IrNiCu (P3m1)

IrNiCu was built from CoNiCu (P3m1; itself made from Ni by substitution) by replacing Co by Ir.

Method
Structure relaxed by PBE in the program VASP. Also run on that structure: r2SCAN (VASP). Relaxed separately: the machine-learned potential PET-OMat-S.

Computing times, on virtual CPUs of a shared server
Method | k-points | One run
PBE (VASP) | 17×17×6 | 3.1 min on 1 CPU
r2SCAN (VASP) | 17×17×6 | 7.7 min on 2 CPUs
PET-OMat-S | n/a | under 1 s on 1 CPU
One run is the wall time to compute the 3-atom cell from scratch, at fixed geometry with those k-points, plus any analysis of its bands, orbitals and charges, which differs between methods.

The density of states is a broadened average over interpolated bands, and can be 20% or more from the value at the Fermi level itself. The Fermi velocity is from interpolated bands, which at times puts it 10 to 20% too low. Bulk IrNiCu was computed with parallel spins. At its relaxed geometry under PBE, the lower of two antiparallel starts ends within 15 meV per magnetic atom, so the true order is left open.

Structure
The crystal is trigonal (P3m1). Its primitive cell in fractional coordinates:
a, b, c = 2.652, 2.652, 6.284 Å; α, β, γ = 90°, 90°, 120°
Ir 0.6667 0.3333 0.326
Ni 0 0 0.9971
Cu 0.3333 0.6667 0.6769

Properties
Property | Method and value
Formation energy (eV/atom) | PBE gives 0.061, PET-OMat-S gives 0.074
Spin moment per atom (μB) | PBE gives 0.22, r2SCAN gives 0.33
Volume per atom (Å³) | PBE gives 12.75, PET-OMat-S gives 12.70
Bulk modulus (GPa) | PET-OMat-S gives 212
Density of states at E_F (states/eV per atom) | PBE gives 1.18, r2SCAN gives 0.78
Mean Fermi velocity (10⁵ m/s) | PBE gives 2.8, r2SCAN gives 3.9

It has no band gap in PBE, and the states at the Fermi level are mainly Ni d and Ir d.

Stability
At 0 K, PET-OMat-S finds no imaginary vibration in a supercell of 48 atoms. In PBE it is unstable against its elements.